Crystal record: AmBi (R-3m)

AmBi was built from AmSb (Fm-3m) by replacing Sb by Bi.

Method
The geometry is from PBEsol (our DFT code, 420 eV cutoff) under symmetry constraints. Single-point runs followed with the hybrid HSE06 (our DFT code).

Computing times, on virtual CPUs of a shared AMD EPYC server
Method | k-points | One run
PBEsol (our DFT code) | 9×9×9 | 88 s on 1 CPU
SCAN+rVV10 (VASP) | 9×9×9 | not given
r2SCAN (our DFT code) | 9×9×9 | 76 s on 1 CPU
HSE06 (our DFT code) | 7×7×7 | 1.8 min on 16 CPUs
One run is the wall time to compute the 4-atom cell from scratch, at fixed geometry with those k-points, plus any analysis of its bands, orbitals and charges, which differs between methods.

The relaxed crystal lies within 0.1 Å of the higher symmetry Fm-3m. In a test of crystals so near a higher symmetry, about one in twenty had stopped over 1 meV per atom short of its minimum. The formation energy's elemental references include fcc Am. Several 5f metals to which DFT gives moments, such as δ-Pu and UAl2, really have no magnetic order. Spin-orbit coupling is strong in a 5f shell, and a method leaves it out unless its name or settings say otherwise. Spin-orbit coupling splits 5f bands by about 1 eV, so the gaps, masses and densities of states of a method without it are rough. PBEsol: Without a Hubbard U, the 5f levels lie too near the Fermi level, and PBEsol's volumes for magnetic 5f compounds are typically 4 to 5% below the measured ones. HSE06: A partly filled 5f shell can settle in one of several states, which need not be the lowest, nor the same in every cell. HSE06 tends to make a metal's bands too wide and its moments too large, so a GGA is often nearer to measurement. The density of states is a broadened average over interpolated bands, and can be 20% or more from the value at the Fermi level itself. Bulk AmBi was computed with one antiparallel order, which can lower its symmetry. At its relaxed geometry under PBEsol, the parallel order ends about 45 meV per magnetic atom higher, and no other order was tried.

Structure
The crystal is trigonal (R-3m). Its 4-atom cell in POSCAR format:
AmBi
1.0
-3.1753 0 -3.1753
3.1753 -3.1753 0
-6.3957 -3.2204 3.2204
Bi Am
2 2
Direct
0.75 0.25 0.75
0.25 0.75 0.25
0 0 0
0.5 0.5 0.5

Stability
At 0 K, PBEsol finds no imaginary vibration at the zone centre.

Properties
Property | Method and value
Formation energy (eV/atom) | PBEsol gives −0.612
Volume per atom (Å³) | PBEsol gives 32.36
Bulk modulus (GPa) | PBEsol gives 46
Density of states within 0.4 eV of E_F (states/eV per atom) | PBEsol gives 2.29, HSE06 gives 0.78

It has no band gap in PBEsol, and the states at the Fermi level are mainly Am f. It has none in HSE06 either. In VASP, PBEsol gives a density of states within 0.4 eV of E_F of 2.51 states/eV per atom. r2SCAN in our DFT code disagrees on the formation energy, giving −0.788 eV/atom.